Relaxed structures: KLaSn2O6

Biaxial strain was applied to KLaSn2O6 in the (100) plane. Positive strain is tensile. Indices refer to the conventional cell of the ordered crystal (P4/mmm). The atoms and the rest of the lattice relaxed, so that the only stress is the imposed one.

KLaSn2O6 (P4/mmm), -1.6% biaxial strain in the (100) plane, relaxed in PBEsol (VASP):
{"group": "Pmmm", "cell": {"a": 3.983, "b": 4.087, "c": 8.045}, "sites": [["K", "1h", 0.5, 0.5, 0.5], ["La", "1f", 0.5, 0.5, 0], ["O", "1a", 0, 0, 0], ["O", "1c", 0, 0, 0.5], ["O", "2r", 0, 0.5, 0.2175], ["O", "2s", 0.5, 0, 0.2163], ["Sn", "2q", 0, 0, 0.2539]]}

KLaSn2O6 (P4/mmm), -0.8% biaxial strain in the (100) plane, relaxed in PBEsol (VASP):
{"group": "Pmmm", "cell": {"a": 4.015, "b": 4.067, "c": 8.11}, "sites": [["K", "1h", 0.5, 0.5, 0.5], ["La", "1f", 0.5, 0.5, 0], ["O", "1a", 0, 0, 0], ["O", "1c", 0, 0, 0.5], ["O", "2r", 0, 0.5, 0.2167], ["O", "2s", 0.5, 0, 0.2161], ["Sn", "2q", 0, 0, 0.2539]]}

KLaSn2O6 (P4/mmm), +0.8% biaxial strain in the (100) plane, relaxed in PBEsol (VASP):
{"group": "Pmmm", "cell": {"a": 4.029, "b": 4.08, "c": 8.241}, "sites": [["K", "1a", 0, 0, 0], ["La", "1c", 0, 0, 0.5], ["O", "1f", 0.5, 0.5, 0], ["O", "1h", 0.5, 0.5, 0.5], ["O", "2r", 0, 0.5, 0.2849], ["O", "2s", 0.5, 0, 0.2845], ["Sn", "2t", 0.5, 0.5, 0.2462]]}

KLaSn2O6 (P4/mmm), +1.6% biaxial strain in the (100) plane, relaxed in PBEsol (VASP):
{"group": "Pmmm", "cell": {"a": 4.012, "b": 4.113, "c": 8.307}, "sites": [["K", "1a", 0, 0, 0], ["La", "1c", 0, 0, 0.5], ["O", "1f", 0.5, 0.5, 0], ["O", "1h", 0.5, 0.5, 0.5], ["O", "2r", 0, 0.5, 0.2857], ["O", "2s", 0.5, 0, 0.2849], ["Sn", "2t", 0.5, 0.5, 0.2462]]}

KLaSn2O6 (P4/mmm), +1.6% biaxial strain in the (100) plane, other dimensions held, relaxed in PBEsol (VASP):
{"group": "Pmmm", "cell": {"a": 4.048, "b": 4.113, "c": 8.307}, "sites": [["K", "1a", 0, 0, 0], ["La", "1c", 0, 0, 0.5], ["O", "1f", 0.5, 0.5, 0], ["O", "1h", 0.5, 0.5, 0.5], ["O", "2r", 0, 0.5, 0.2858], ["O", "2s", 0.5, 0, 0.2855], ["Sn", "2t", 0.5, 0.5, 0.2466]]}
